La3Sc2InN6 (P3m1)

This crystal was derived from Y3Sc2InN6 (P3m1; itself made from ScN by substitution) by replacing Y by La.

Quantum ESPRESSO relaxed the cell in PBE, with SPMS 1.0 norm-conserving PBE pseudopotentials, cutoffs of 80 Ry for the orbitals and 320 Ry for the density, and Gaussian smearing of 0.02 eV. That geometry also served for the hybrid HSE06 (VASP). A copy was also relaxed with the machine-learned potential PET-OMat-S+D3(BJ).

Computing times, on virtual CPUs of a shared server
Method | k-points | One run
PBE (Quantum ESPRESSO) | 9×9×2 | 3.9 min on 8 CPUs
HSE06 (VASP) | 5×5×1 | not given
PET-OMat-S+D3(BJ) | n/a | under 1 s on 1 CPU
One run is the wall time to compute the 12-atom cell from scratch, at fixed geometry with those k-points, plus any analysis of its bands, orbitals and charges, which differs between methods.

The HSE06 k-mesh misses a band edge, which was reached by a step of 0.29 eV along the PBE bands.

The crystal is trigonal (P3m1). Its primitive cell in extended XYZ format, in Å:
12
Lattice="-1.7568 -3.0429 0 3.5136 0 0 0 0 17.1062" pbc="T T T"
N 0 -2.029 1.106
N 0 0 3.784
N 1.757 -1.014 6.894
N 0 -2.029 10.105
N 0 0 13.299
N 1.757 -1.014 15.784
Sc 0 0 0.046
Sc 0 -2.029 14.657
La 0 -2.029 5.398
La 0 0 8.617
La 1.757 -1.014 11.828
In 1.757 -1.014 2.567

La has 6 N at 2.51 to 2.66 Å; Sc has 6 N at 2.29 to 2.45 Å; In has 6 N at 2.37 to 2.50 Å.

Property | Method and value
Band gap (eV) | PBE gives 0.58, HSE06 gives 1.42
Formation energy (eV/atom) | PBE gives −1.098, PET-OMat-S+D3(BJ) gives −1.300
Volume per atom (Å³) | PBE gives 15.24, PET-OMat-S+D3(BJ) gives 14.76

In PBE the gap is nearly direct; the valence edge is mainly N p; the conduction edge is mainly La d and N p.

At 0 K, PET-OMat-S+D3(BJ) finds it unstable, with imaginary vibration at the zone centre (down to 85i cm⁻¹).